Relaxed structures: Sc2In3AlN6

In Sc2In3AlN6, one N atom in 12 (next to 2 Al, 3 In and 1 Sc) was replaced by O or P. All runs used one cell of 24 atoms, in which the atoms and the lattice relaxed.

Sc2In3AlN6 (P2/m), relaxed in r2SCAN (VASP):
{"group": "P2/m", "cell": {"a": 5.546, "b": 3.199, "c": 7.83, "beta": 90.18}, "sites": [["Al", "1a", 0, 0, 0], ["In", "1e", 0.5, 0.5, 0], ["In", "2m", 0.33, 0, 0.3307], ["N", "1c", 0, 0, 0.5], ["N", "1h", 0.5, 0.5, 0.5], ["N", "2m", 0.3094, 0, 0.8377], ["N", "2n", 0.1502, 0.5, 0.1508], ["Sc", "2n", 0.1639, 0.5, 0.6717]]}

Sc2In3AlN6 (P2/m), relaxed in PBEsol (VASP):
{"group": "P2/m", "cell": {"a": 5.523, "b": 3.188, "c": 7.802, "beta": 90.26}, "sites": [["Al", "1a", 0, 0, 0], ["In", "1e", 0.5, 0.5, 0], ["In", "2m", 0.3298, 0, 0.3305], ["N", "1c", 0, 0, 0.5], ["N", "1h", 0.5, 0.5, 0.5], ["N", "2m", 0.3086, 0, 0.8367], ["N", "2n", 0.1497, 0.5, 0.1508], ["Sc", "2n", 0.1644, 0.5, 0.671]]}

O substituting for N (next to 2 Al, 3 In and 1 Sc) in Sc2In3AlN6 (P2/m), 1 in 12, relaxed in r2SCAN (VASP):
24
Lattice="0 -6.4162 0 5.5684 -3.2081 0.0024 0.0034 3.2081 7.873" pbc="T T T"
In 2.779 -1.604 0.006
O 0.723 -4.812 1.108
N 0.834 -1.604 1.19
N 3.847 -6.411 1.262
N 3.847 -3.213 1.262
Sc 4.677 -4.812 2.586
In 1.875 -3.177 2.636
Sc 4.642 -1.604 2.626
In 1.875 -0.031 2.636
N 2.787 -4.812 3.935
N 0.017 -3.219 3.921
N 0.017 0.011 3.921
N 2.819 -1.604 3.962
In 3.745 -6.407 5.278
In 3.745 -3.217 5.278
Sc 0.908 -1.604 5.3
Sc 0.925 1.604 5.27
N 1.699 -3.194 6.645
N 1.699 -0.014 6.645
N 4.735 -4.812 6.696
N 4.752 -1.604 6.69
Al 5.554 -3.174 7.834
Al 5.554 -0.034 7.834
In 2.812 -1.604 7.859

O substituting for N (next to 2 Al, 3 In and 1 Sc) in Sc2In3AlN6 (P2/m), 1 in 12, relaxed in PBEsol (VASP):
24
Lattice="0 -6.392 0 5.5514 -3.196 -0.0077 -0.0108 3.196 7.8425" pbc="T T T"
In 2.771 -1.598 0
O 0.713 -4.794 1.107
N 0.823 -1.598 1.181
N 3.837 -6.387 1.26
N 3.837 -3.201 1.26
Sc 4.654 -4.794 2.573
In 1.86 -3.166 2.618
Sc 4.613 -1.598 2.616
In 1.86 -0.03 2.618
N 2.771 -4.794 3.912
N 0.01 -3.207 3.906
N 2.801 -1.598 3.94
N 0.01 0.011 3.906
Sc 0.917 1.598 5.245
In 3.726 -6.382 5.252
In 3.726 -3.206 5.252
Sc 0.9 -1.598 5.272
N 1.679 -3.183 6.606
N 1.679 -0.013 6.606
N 4.715 -4.794 6.665
N 4.728 -1.598 6.65
Al 5.524 -3.165 7.796
In 2.794 -1.598 7.821
Al 5.524 -0.031 7.796

P substituting for N (next to 2 Al, 3 In and 1 Sc) in Sc2In3AlN6 (P2/m), 1 in 12, relaxed in r2SCAN (VASP):
24
Lattice="0 -6.4366 0 5.7966 -3.2183 -0.1484 -0.2099 3.2183 8.0087" pbc="T T T"
In 2.828 -1.609 -0.052
Al 5.527 -6.26 -0.036
Al 5.527 -3.395 -0.036
P 0.909 -4.827 1.125
N 0.765 -1.609 1.147
N 3.996 -6.436 1.152
N 3.996 -3.219 1.152
Sc 4.674 -4.827 2.566
Sc 4.637 -1.609 2.601
In 1.767 -3.162 2.752
In 1.767 -0.056 2.752
N 2.849 -1.609 3.842
N 5.662 -6.435 3.897
N 2.85 -4.827 3.856
N 5.662 -3.22 3.897
In 3.791 -6.392 5.254
In 3.791 -3.263 5.254
Sc 0.871 -4.827 5.375
Sc 0.76 -1.609 5.486
N 1.903 -3.235 6.446
N 1.903 0.017 6.446
N 4.816 -4.827 6.638
N 4.837 -1.609 6.683
In 2.757 -1.609 7.823

P substituting for N (next to 2 Al, 3 In and 1 Sc) in Sc2In3AlN6 (P2/m), 1 in 12, relaxed in PBEsol (VASP):
24
Lattice="0 -6.4254 0 5.7415 -3.2127 -0.1184 -0.1675 3.2127 7.9694" pbc="T T T"
Al 5.491 -6.263 -0.041
Al 5.491 -3.375 -0.041
In 2.8 -1.606 -0.031
P 0.904 -4.819 1.144
N 0.758 -1.606 1.135
N 3.964 -6.43 1.187
N 3.964 -3.209 1.187
Sc 4.661 -4.819 2.565
Sc 4.6 -1.606 2.628
In 1.787 -3.156 2.734
In 1.787 -0.056 2.734
N 5.628 -6.423 3.906
N 2.836 -4.819 3.864
N 5.628 -3.215 3.906
N 2.822 -1.606 3.867
In 3.78 -6.377 5.249
In 3.78 -3.261 5.249
Sc 0.9 -4.819 5.334
Sc 0.791 -1.606 5.445
N 1.884 -3.23 6.436
N 1.884 0.017 6.436
N 4.806 -4.819 6.653
N 4.814 -1.606 6.657
In 2.775 -1.606 7.801
